Relaxed structures: TaNbP4

Films of TaNbP4 with (010) faces were cut to different thicknesses. Each has the bulk's composition, and bare surfaces. Indices refer to the conventional cell of the ordered crystal (Cm). The in-plane lattice was held at the bulk's, and all atoms relaxed.

The (010) surface of TaNbP4 (Cm), 4.9 Å film, relaxed in PBE (GPAW):
18
Lattice="8.4136 -0.0002 0 -2.8894 6.9768 0 0 0 16.2872" pbc="T T F"
P 0.573 6.226 6.275
P 4.998 0.837 6.405
Nb 4.191 3.238 6.54
P 5.236 5.484 6.597
Ta 1.256 3.872 6.768
P 0.301 1.451 6.93
Ta 6.862 0.283 8.144
P 2.679 2.051 8.144
P 5.965 2.674 8.144
P -0.763 4.124 8.144
P 3.14 4.867 8.144
Nb -1.274 6.574 8.144
P 0.301 1.451 9.357
Ta 1.256 3.872 9.519
Nb 4.191 3.238 9.747
P 5.236 5.484 9.69
P 4.998 0.837 9.882
P 0.573 6.226 10.012

The (010) surface of TaNbP4 (Cm), 6.6 Å film, relaxed in PBE (GPAW):
24
Lattice="8.4136 -0.0002 0 -2.8894 6.9768 0 0 0 17.9307" pbc="T T F"
P 4.991 0.783 6.493
P 0.561 6.209 6.458
P 0.348 1.573 6.589
P 5.156 5.41 6.588
Nb 4.206 3.172 6.655
Ta 1.3 3.815 6.718
Ta 6.972 0.317 8.057
Nb -1.432 6.654 8.057
P 2.44 2.092 8.162
P 6.097 2.767 8.166
P -0.608 4.193 8.187
P 3.114 4.876 8.159
P 5.044 0.705 9.743
P 0.351 1.388 9.772
P 5.203 5.58 9.769
P 0.445 6.255 9.765
Nb 4.219 3.165 9.874
Ta 1.32 3.806 9.873
Ta 6.952 0.326 11.213
P 2.394 1.921 11.343
P 3.11 5.061 11.342
Nb -1.445 6.66 11.276
P -0.66 4.271 11.438
P 6.212 2.72 11.473

The (010) surface of TaNbP4 (Cm), 8.2 Å film, relaxed in PBE (GPAW):
30
Lattice="8.4136 -0.0002 0 -2.8894 6.9768 0 0 0 19.5743" pbc="T T F"
P 0.561 6.211 6.433
P 4.993 0.775 6.482
P 0.329 1.545 6.596
Nb 4.23 3.182 6.639
P 5.18 5.436 6.602
Ta 1.275 3.806 6.698
Ta 6.955 0.311 8.099
P 2.463 2.084 8.112
P 6.112 2.75 8.149
P 3.084 4.892 8.111
Nb -1.418 6.663 8.089
P -0.628 4.215 8.162
P 5.049 0.709 9.787
P 0.293 1.342 9.787
Nb 4.192 3.19 9.787
Ta 1.325 3.781 9.787
P 5.253 5.622 9.787
P 0.478 6.26 9.787
P 6.112 2.75 11.425
P -0.628 4.215 11.413
Ta 6.955 0.311 11.476
P 2.463 2.084 11.462
P 3.084 4.892 11.463
Nb -1.418 6.663 11.485
Nb 4.23 3.182 12.935
Ta 1.275 3.806 12.877
P 0.329 1.545 12.978
P 5.18 5.436 12.972
P 4.993 0.775 13.093
P 0.561 6.211 13.141

The (010) surface of TaNbP4 (Cm), 9.9 Å film, relaxed in PBE (GPAW):
36
Lattice="8.4136 -0.0002 0 -2.8894 6.9768 0 0 0 21.2179" pbc="T T F"
P 0.554 6.193 6.437
P 4.98 0.775 6.493
P 0.321 1.55 6.597
P 5.178 5.433 6.603
Nb 4.23 3.188 6.654
Ta 1.285 3.79 6.704
Ta 6.945 0.314 8.089
P 2.48 2.088 8.138
P 3.074 4.886 8.129
Nb -1.414 6.667 8.087
P 6.116 2.756 8.154
P -0.617 4.217 8.161
P 5.264 5.604 9.748
P 5.034 0.736 9.778
P 0.27 1.371 9.751
Nb 4.211 3.195 9.819
Ta 1.314 3.783 9.824
P 0.492 6.244 9.775
Ta 6.966 0.294 11.394
P 6.144 2.755 11.443
P -0.617 4.225 11.44
Nb -1.44 6.684 11.399
P 2.502 2.116 11.47
P 3.032 4.859 11.467
P 5.034 0.729 13.057
P 0.311 1.398 13.089
Nb 4.238 3.178 13.131
Ta 1.294 3.802 13.129
P 5.242 5.576 13.08
P 0.465 6.245 13.063
Ta 6.936 0.301 14.514
P 2.416 1.945 14.615
P 3.084 5.038 14.621
Nb -1.422 6.676 14.564
P -0.672 4.264 14.724
P 6.206 2.704 14.78
